Relaxed structures: Ga3AlSb4

Shear strain was applied to Ga3AlSb4 between [0001] and [1-100]. The strain is the decrease of the right angle between them, in hundredths of a radian. Indices refer to the conventional cell of the ordered crystal (R3m). On the cubic axes of the simpler crystal in which Al and Ga aren't told apart, [0001] is of the type <111> and [1-100] is of the type <211>. Only the atoms relaxed in the strained cells.

Ga3AlSb4 (R3m), +1.12% shear strain between [0001] and [1-100], relaxed in LDA (VASP):
{"group": "Cm", "cell": {"a": 7.449, "b": 4.301, "c": 14.202, "beta": 99.43}, "sites": [["Al", "2a", 0.0007, 0, 0.0002], ["Ga", "2a", 0.0003, 0.5, 0.5002], ["Ga", "2a", 0.2498, 0, 0.7487], ["Ga", "2a", 0.251, 0.5, 0.2514], ["Sb", "2a", 0.1867, 0, 0.5617], ["Sb", "2a", 0.1877, 0.5, 0.0639], ["Sb", "2a", 0.4363, 0.5, 0.8108], ["Sb", "2a", 0.4375, 0, 0.313]]}

Ga3AlSb4 (R3m), +2.25% shear strain between [0001] and [1-100], relaxed in LDA (VASP):
{"group": "Cm", "cell": {"a": 7.449, "b": 4.301, "c": 14.175, "beta": 98.8}, "sites": [["Al", "2a", 0.0012, 0, 0.0002], ["Ga", "2a", 0.0008, 0.5, 0.5002], ["Ga", "2a", 0.2497, 0, 0.7488], ["Ga", "2a", 0.2516, 0.5, 0.2514], ["Sb", "2a", 0.1864, 0, 0.5617], ["Sb", "2a", 0.1874, 0.5, 0.0639], ["Sb", "2a", 0.4355, 0.5, 0.8108], ["Sb", "2a", 0.4373, 0, 0.313]]}

Ga3AlSb4 (R3m), +3.38% shear strain between [0001] and [1-100], relaxed in LDA (VASP):
{"group": "Cm", "cell": {"a": 7.45, "b": 4.301, "c": 14.149, "beta": 98.17}, "sites": [["Al", "2a", 0.0018, 0, 0.0002], ["Ga", "2a", 0.0011, 0.5, 0.5002], ["Ga", "2a", 0.2499, 0, 0.7488], ["Ga", "2a", 0.2521, 0.5, 0.2514], ["Sb", "2a", 0.186, 0, 0.5617], ["Sb", "2a", 0.1872, 0.5, 0.0639], ["Sb", "2a", 0.4348, 0.5, 0.8108], ["Sb", "2a", 0.4371, 0, 0.313]]}
